Relaxed structures: LiO

In LiO, one O atom in 18 (site 2 of 2) was replaced by N or Cl. All runs used one cell of 36 atoms, in which the atoms and the lattice relaxed.

N substituting for O (site 2 of 2) in LiO (P-62m), 1 in 18, spin-polarized, relaxed in PBEsol (VASP):
{"group": "R3m", "cell": {"a": 9.239, "c": 11.831}, "sites": [["Li", "9b", 0.0874, 0.5437, 0.3342], ["Li", "9b", 0.0939, 0.5469, 0.0002], ["Li", "9b", 0.0961, 0.548, 0.6668], ["Li", "9b", 0.2043, 0.1021, 0.8316], ["Li", "9b", 0.205, 0.1025, 0.4992], ["Li", "9b", 0.2054, 0.1027, 0.1678], ["N", "3a", 0, 0, 0.7222], ["O", "3a", 0, 0, 0.0639], ["O", "3a", 0, 0, 0.2688], ["O", "3a", 0, 0, 0.3956], ["O", "3a", 0, 0, 0.6029], ["O", "3a", 0, 0, 0.9367], ["O", "18c", 0.0001, 0.335, 0.7703], ["O", "18c", 0.0007, 0.3337, 0.2315]]}

Cl substituting for O (site 2 of 2) in LiO (P-62m), 1 in 18, spin-polarized, relaxed in PBEsol (VASP):
{"group": "R3m", "cell": {"a": 9.458, "c": 13.607}, "sites": [["Cl", "3a", 0, 0, 0.7505], ["Li", "9b", 0.0945, 0.1891, 0.6209], ["Li", "9b", 0.1094, 0.5547, 0.6521], ["Li", "9b", 0.1095, 0.5547, 0.9641], ["Li", "9b", 0.1879, 0.094, 0.4694], ["Li", "9b", 0.2024, 0.1012, 0.1524], ["Li", "9b", 0.2187, 0.4375, 0.5166], ["O", "3a", 0, 0, 0.0562], ["O", "3a", 0, 0, 0.2403], ["O", "3a", 0, 0, 0.3548], ["O", "3a", 0, 0, 0.5417], ["O", "3a", 0, 0, 0.9437], ["O", "18c", 0.0014, 0.3425, 0.8192], ["O", "18c", 0.0052, 0.3338, 0.5952]]}
